Relaxed structures: Pb2Si2Se3Te3

In Pb2Si2Se3Te3, every Si atom was replaced by Ge or Sn. Each began in the structure of Pb2Si2Se3Te3, and the atoms and the lattice relaxed within its symmetry.

Pb2Ge2Se3Te3 (Cm), held on the lattice of Pb2Si2Se3Te3, relaxed in rVV10:
{"group": "Cm", "cell": {"a": 22.179, "b": 3.759, "c": 7.149, "beta": 100.65}, "sites": [["Ge", "2a", 0.1202, 0.5, 0.1571], ["Ge", "2a", 0.3678, 0.5, 0.3312], ["Pb", "2a", 0.0838, 0, 0.6679], ["Pb", "2a", 0.4113, 0, 0.8336], ["Se", "2a", 0.0341, 0, 0.0419], ["Se", "2a", 0.3133, 0, 0.1174], ["Se", "2a", 0.3218, 0.5, 0.6243], ["Te", "2a", 0.1856, 0, 0.4038], ["Te", "2a", 0.1901, 0.5, 0.8807], ["Te", "2a", 0.472, 0, 0.4423]]}
